Monoclinic Na2TeSOF4 from first principles

This crystal was derived from Rb2TeO2F4 (C2/m) by replacing 50% of the O by S in an ordered pattern, then replacing Rb by Na.

How was it computed?
Our DFT code relaxed the cell in r2SCAN, with our DFT code's soft PAW datasets, plane waves to 500 eV, Gaussian smearing of 0.02 eV. That geometry also served for the hybrid HSE06 (our DFT code).

Computing times, on virtual CPUs of a shared AMD EPYC server
Method | k-points | One run
r2SCAN (our DFT code) | 4×4×5 | 40 s on 1 CPU
r2SCAN+D4 (our DFT code) | 4×4×5 | 64 s on 1 CPU
OFR2 (VASP) | 4×4×5 | not given
HSE06 (our DFT code) | 3×3×3 | 42 s on 1 CPU
DD-RSH-CAM+SOC (our DFT code) | 3×3×3 | 4 min on 2 CPUs
One run is the wall time to compute the 9-atom cell from scratch, at fixed geometry with those k-points, plus any analysis of its bands, orbitals and charges, which differs between methods. One run of DD-RSH-CAM+SOC (our DFT code) leaves out the run for its permittivity. Semilocal runs correct the energies, forces and stresses of HSE06 (our DFT code) for a coarse k-mesh, and a single run's time leaves them out.

An atom moved by 1.7 Å as the cell relaxed, so its bonds may not be those that it was built with. The cell's proportions changed by 63% as it relaxed. A machine-learned potential finds that this structure, once disturbed, distorts and gains at least 17 meV per atom. Spin-orbit coupling is left out of the properties listed below, though the crystal holds Te. The formation energy's elemental references include the S8 molecule. The HSE06 k-mesh is coarse, which can put its gap about 0.05 eV off.

What does the calculation predict?
Method | Band gap (eV) | Formation energy (eV/atom) | Volume per atom (Å³) | Mean static permittivity
r2SCAN | 2.37 | −1.920 | 16.87 | 6.6
HSE06 | 3.29 | n/a | n/a | n/a

In r2SCAN the gap is indirect; the valence edge is mainly S p. In Quantum ESPRESSO, PBEsol gives a band gap of 1.59 eV (while in our DFT code it gives 1.73 eV). The hybrid DD-RSH-CAM+SOC in our DFT code disagrees on the band gap, giving 5.79 eV.

What is known of its stability?
At 0 K, r2SCAN finds no imaginary vibration at the zone centre, though PBEsol in our DFT code finds a vibration that is very soft or unstable.

Where are the atoms?
data_Na2TeSOF4
_symmetry_space_group_name_H-M 'Cm'
_symmetry_Int_Tables_number 8
_cell_length_a 11.269
_cell_length_b 5.623
_cell_length_c 5.257
_cell_angle_alpha 90
_cell_angle_beta 114.27
_cell_angle_gamma 90
loop_
_atom_site_label
_atom_site_fract_x
_atom_site_fract_y
_atom_site_fract_z
S1 0.1498 0 0.3317
O1 0.8475 0 0.5728
F1 0.0552 0.2688 0.7899
F2 0.3825 0.2665 0.0409
Na1 0.4297 0 0.4064
Na2 0.7203 0 0.1155
Te1 0.9774 0 0.9121